Relaxed structures: Ni3Si

One point defect at a time was put into Ni3Si: Si vacancy; Si-on-Ni antisite. The perfect cell has 32 atoms. Its lattice was held, and the atoms relaxed.

A neutral Si vacancy in Ni3Si (Pm-3m), 32-atom cell, spin-polarized, relaxed in PBEsol (VASP):
{"group": "Pm-3m", "cell": {"a": 6.922}, "sites": [["Ni", "12i", 0, 0.2499, 0.2499], ["Ni", "12j", 0.2501, 0.2501, 0.5], ["Si", "1b", 0.5, 0.5, 0.5], ["Si", "3c", 0, 0.5, 0.5], ["Si", "3d", 0, 0, 0.5]]}

A neutral Si-on-Ni antisite in Ni3Si (Pm-3m), 32-atom cell, relaxed in PBEsol (VASP):
{"group": "P4/mmm", "cell": {"a": 6.922, "c": 6.922}, "sites": [["Ni", "1b", 0, 0, 0.5], ["Ni", "1c", 0.5, 0.5, 0], ["Ni", "1d", 0.5, 0.5, 0.5], ["Ni", "2e", 0, 0.5, 0.5], ["Ni", "2f", 0, 0.5, 0], ["Ni", "8s", 0, 0.2478, 0.2395], ["Ni", "8t", 0.249, 0.5, 0.2534], ["Si", "1a", 0, 0, 0], ["Si", "4j", 0.2627, 0.2627, 0], ["Si", "4k", 0.248, 0.248, 0.5]]}
